Relaxed structures: AuCu2Zn

In AuCu2Zn, a fraction x of the Zn atoms was replaced by Mg. Every composition used one cell of 8 atoms with 2 of these sites, and the atoms and the lattice relaxed.

AuCu2Zn (F222), relaxed in r2SCAN (our DFT code):
{"group": "F222", "cell": {"a": 5.352, "b": 5.359, "c": 7.548}, "sites": [["Au", "4b", 0, 0, 0.5], ["Cu", "4a", 0, 0, 0], ["Cu", "4d", 0.25, 0.25, 0.75], ["Zn", "4c", 0.25, 0.25, 0.25]]}

AuCu2Zn (F222), relaxed in PBEsol (our DFT code):
{"group": "F222", "cell": {"a": 5.315, "b": 5.321, "c": 7.529}, "sites": [["Au", "4b", 0, 0, 0.5], ["Cu", "4a", 0, 0, 0], ["Cu", "4d", 0.25, 0.25, 0.75], ["Zn", "4c", 0.25, 0.25, 0.25]]}

AuCu2Zn (F222), relaxed in HSE06 (our DFT code):
{"group": "F222", "cell": {"a": 5.427, "b": 5.44, "c": 7.56}, "sites": [["Au", "4b", 0, 0, 0.5], ["Cu", "4a", 0, 0, 0], ["Cu", "4d", 0.25, 0.25, 0.75], ["Zn", "4c", 0.25, 0.25, 0.25]]}

Au2Cu4MgZn (C222), relaxed in PBEsol (our DFT code):
{"group": "C222", "cell": {"a": 5.362, "b": 7.611, "c": 5.379}, "sites": [["Au", "4k", 0.25, 0.25, 0.2519], ["Cu", "2a", 0, 0, 0], ["Cu", "2c", 0, 0.5, 0.5], ["Cu", "4k", 0.25, 0.25, 0.744], ["Mg", "2b", 0, 0.5, 0], ["Zn", "2d", 0, 0, 0.5]]}

Au2Cu4MgZn (C222), relaxed in OFR2 (VASP):
{"group": "C222", "cell": {"a": 5.366, "b": 7.595, "c": 5.382}, "sites": [["Au", "4k", 0.25, 0.25, 0.251], ["Cu", "2a", 0, 0, 0], ["Cu", "2c", 0, 0.5, 0.5], ["Cu", "4k", 0.25, 0.25, 0.7437], ["Mg", "2b", 0, 0.5, 0], ["Zn", "2d", 0, 0, 0.5]]}

Au2Cu4MgZn (C222), relaxed in HSE06 (our DFT code):
{"group": "C222", "cell": {"a": 5.463, "b": 7.684, "c": 5.472}, "sites": [["Au", "4k", 0.25, 0.25, 0.2521], ["Cu", "2a", 0, 0, 0], ["Cu", "2c", 0, 0.5, 0.5], ["Cu", "4k", 0.25, 0.25, 0.7448], ["Mg", "2b", 0, 0.5, 0], ["Zn", "2d", 0, 0, 0.5]]}

AuCu2Mg (F222), relaxed in r2SCAN (our DFT code):
{"group": "F222", "cell": {"a": 5.455, "b": 5.462, "c": 7.724}, "sites": [["Au", "4b", 0, 0, 0.5], ["Cu", "4a", 0, 0, 0], ["Cu", "4d", 0.25, 0.25, 0.75], ["Mg", "4c", 0.25, 0.25, 0.25]]}

AuCu2Mg (F222), relaxed in PBEsol (our DFT code):
{"group": "F222", "cell": {"a": 5.419, "b": 5.423, "c": 7.716}, "sites": [["Au", "4b", 0, 0, 0.5], ["Cu", "4a", 0, 0, 0], ["Cu", "4d", 0.25, 0.25, 0.75], ["Mg", "4c", 0.25, 0.25, 0.25]]}

AuCu2Mg (F222), relaxed in HSE06 (our DFT code):
{"group": "F222", "cell": {"a": 5.526, "b": 5.528, "c": 7.751}, "sites": [["Au", "4b", 0, 0, 0.5], ["Cu", "4a", 0, 0, 0], ["Cu", "4d", 0.25, 0.25, 0.75], ["Mg", "4c", 0.25, 0.25, 0.25]]}
